Relaxed structures: Sn2GeSe6

One point defect at a time was put into Sn2GeSe6: Se vacancy (next to 2 Ge and 1 Sn); Sn vacancy; F interstitial. The perfect cell has 27 atoms. Its lattice was held, and the atoms relaxed.

Sn2GeSe6 (C2/m), relaxed in PBE+D3(BJ) (GPAW):
{"group": "C2/m", "cell": {"a": 13.542, "b": 3.77, "c": 8.842, "beta": 103.79}, "sites": [["Ge", "2a", 0, 0, 0], ["Se", "4i", 0.0377, 0.5, 0.8157], ["Se", "4i", 0.1331, 0, 0.5396], ["Se", "4i", 0.1909, 0, 0.1282], ["Sn", "4i", 0.1613, 0.5, 0.3332]]}

A neutral Se vacancy (next to 2 Ge and 1 Sn) in Sn2GeSe6 (C2/m), 27-atom cell, relaxed in PBE+D3(BJ) (GPAW):
26
Lattice="-6.7688 -5.6545 -0.1738 6.7688 -5.6545 0.1738 -2.3273 0 8.5297" pbc="T T T"
Ge -0.066 -7.778 0.158
Ge -0.066 -3.531 0.158
Se -4.449 -5.654 1.001
Se 2.338 -7.563 1.091
Se 2.338 -3.746 1.091
Se -0.87 -5.654 1.444
Se -1.003 -9.443 1.677
Se -1.003 -1.865 1.677
Sn 1.473 -5.654 2.838
Sn 1.453 -9.42 2.885
Sn 1.453 -1.889 2.885
Se -2.83 -7.505 3.902
Se -2.83 -3.804 3.902
Se 3.932 -5.654 4.031
Se -6.319 -5.654 4.451
Se 0.569 -7.521 4.618
Se 0.569 -3.788 4.618
Sn -3.947 -5.654 5.535
Sn -3.73 -9.444 5.628
Sn -3.73 -1.865 5.628
Se -1.365 -9.422 6.955
Se -1.365 -1.886 6.955
Se -4.576 -7.5 7.378
Se -4.576 -3.809 7.378
Se 2.073 -5.654 7.509
Ge 4.428 -5.654 8.7

A neutral Sn vacancy in Sn2GeSe6 (C2/m), 27-atom cell, relaxed in PBE+D3(BJ) (GPAW):
26
Lattice="-6.7688 -5.6545 -0.1738 6.7688 -5.6545 0.1738 -2.3273 0 8.5297" pbc="T T T"
Ge 0.082 -7.539 0.022
Ge -0.063 -11.061 0.244
Ge -0.063 -4.018 0.244
Se -4.516 -5.639 0.977
Se 2.313 -7.539 1.231
Se 2.253 -3.785 1.151
Se -0.854 -1.885 1.573
Se -0.965 -9.346 1.696
Se -0.965 -5.733 1.696
Sn 1.46 -1.885 2.962
Sn 1.449 -9.347 3.066
Sn 1.449 -5.732 3.066
Se -2.728 -3.746 3.831
Se -2.814 -7.539 3.856
Se 4.041 -5.678 4.005
Se -6.126 -5.655 4.578
Se 0.453 -7.539 4.698
Se 0.643 -3.769 4.751
Se -3.147 -1.885 5.54
Sn -3.591 -9.461 5.648
Sn -3.591 -5.618 5.648
Se -1.281 -9.409 7.049
Se -1.281 -5.67 7.049
Se -4.304 -3.595 7.302
Se -4.509 -7.539 7.365
Se 2.465 -5.829 7.476

A neutral F interstitial in Sn2GeSe6 (C2/m), 27-atom cell, relaxed in PBE+D3(BJ) (GPAW):
28
Lattice="-6.7688 -5.6545 -0.1738 6.7688 -5.6545 0.1738 -2.3273 0 8.5297" pbc="T T T"
Se -4.453 -5.799 0.924
Se 2.547 -7.614 1.157
Se 2.43 -3.831 1.151
F -0.544 -10.31 1.279
Se -1.12 -7.823 1.404
Se -0.91 -2.092 1.559
Se -0.982 -5.518 1.764
Sn -5.212 -3.87 2.665
Sn 1.518 -5.681 2.877
Sn 1.435 -2.011 2.882
Se -2.902 -7.636 3.915
Se -2.857 -3.838 3.936
Se 3.904 -5.722 4.097
Se -6.294 -5.68 4.301
Se 0.533 -7.641 4.525
Se 0.523 -3.908 4.633
Sn -3.874 -5.733 5.605
Sn -3.848 -1.959 5.648
Sn 2.937 -3.847 5.838
Se -1.34 -5.796 6.83
Se -1.399 -1.976 6.799
Se -1.367 -9.69 6.897
Se -4.853 -7.588 7.143
Se -4.665 -3.878 7.355
Se 2.14 -5.726 7.617
Ge -1.71 -7.719 8.22
Ge -2.228 -3.836 8.408
Ge -2.318 -0.295 8.517
